Relaxed structures: ZrVO4

In ZrVO4, a fraction x of the Zr atoms was replaced by Ti. Every composition used one cell of 12 atoms with 2 of these sites, and the atoms and the lattice relaxed.

ZrVO4 (Pc), spin-polarized, relaxed in PBEsol:
{"group": "Pc", "cell": {"a": 4.926, "b": 4.849, "c": 5.317, "beta": 96.66}, "sites": [["O", "2a", 0.0765, 0.4272, 0.1119], ["O", "2a", 0.4527, 0.0366, 0.1078], ["O", "2a", 0.5983, 0.4631, 0.8657], ["O", "2a", 0.9344, 0.051, 0.457], ["V", "2a", 0.7379, 0.2733, 0.1715], ["Zr", "2a", 0.2003, 0.2148, 0.7861]]}

ZrVO4 (Pc), spin-polarized, relaxed in r2SCAN+rVV10:
{"group": "Pc", "cell": {"a": 4.872, "b": 4.931, "c": 5.342, "beta": 95.92}, "sites": [["O", "2a", 0.0651, 0.4312, 0.103], ["O", "2a", 0.4574, 0.0466, 0.1117], ["O", "2a", 0.5816, 0.4595, 0.8639], ["O", "2a", 0.9456, 0.0547, 0.4558], ["V", "2a", 0.7426, 0.2744, 0.1829], ["Zr", "2a", 0.2077, 0.2182, 0.7828]]}

ZrVO4 (Pc), spin-polarized, relaxed in HISS:
{"group": "Pc", "cell": {"a": 4.862, "b": 4.91, "c": 5.316, "beta": 95.78}, "sites": [["O", "2a", 0.0605, 0.4311, 0.1027], ["O", "2a", 0.4577, 0.0499, 0.1111], ["O", "2a", 0.5779, 0.4627, 0.8655], ["O", "2a", 0.9484, 0.0544, 0.4543], ["V", "2a", 0.7438, 0.2736, 0.1832], ["Zr", "2a", 0.2117, 0.2196, 0.7832]]}

ZrTiV2O8 (P1), spin-polarized, relaxed in PBEsol:
12
Lattice="4.9197 -0.0655 0.3669 -0.0639 4.6015 -0.0167 -0.4431 -0.0079 5.4564" pbc="T T T"
O 0.3 3.325 0.701
O 2.008 1.222 0.838
V 3.554 2.286 1.193
Ti 1.028 0.02 1.876
O 2.656 3.453 2.294
O 4.369 1.054 2.444
O 0.009 3.649 3.347
O 1.87 0.911 3.486
V 3.323 4.529 3.875
Zr 0.814 2.258 4.542
O 2.566 3.34 5.066
O 3.98 1.121 5.178

ZrTiV2O8 (P1), spin-polarized, relaxed in HISS:
12
Lattice="4.9083 -0.0492 0.3742 -0.0483 4.6195 -0.0171 -0.4333 -0.01 5.4465" pbc="T T T"
O 0.317 3.355 0.69
O 1.998 1.211 0.817
V 3.523 2.371 1.225
Ti 0.988 0.066 1.836
O 2.659 3.412 2.259
O 4.407 1.081 2.493
O 0.007 3.676 3.334
O 1.912 0.876 3.463
V 3.421 -0.032 3.938
Zr 0.833 2.257 4.524
O 2.538 3.315 5.046
O 4.007 1.155 5.213

ZrTiV2O8 (P1), spin-polarized, relaxed in HSE06:
12
Lattice="4.924 -0.0502 0.3749 -0.0496 4.6319 -0.0116 -0.4366 -0.0032 5.4831" pbc="T T T"
O 0.32 3.365 0.699
O 2.003 1.214 0.826
V 3.529 2.386 1.238
Ti 0.981 0.071 1.85
O 2.672 3.425 2.274
O 4.413 1.079 2.496
O 0.007 3.68 3.364
O 1.912 0.886 3.491
V 3.435 -0.023 3.972
Zr 0.837 2.266 4.564
O 2.549 3.329 5.079
O 4.019 1.16 5.236

TiVO4 (Pnc2), spin-polarized, relaxed in HSE06:
{"group": "Pnc2", "cell": {"a": 4.806, "b": 4.496, "c": 5.457}, "sites": [["O", "4c", 0.1725, 0.2277, 0.619], ["O", "4c", 0.3366, 0.7311, 0.8858], ["Ti", "2a", 0, 0, 0.3252], ["V", "2b", 0.5, 0, 0.6651]]}
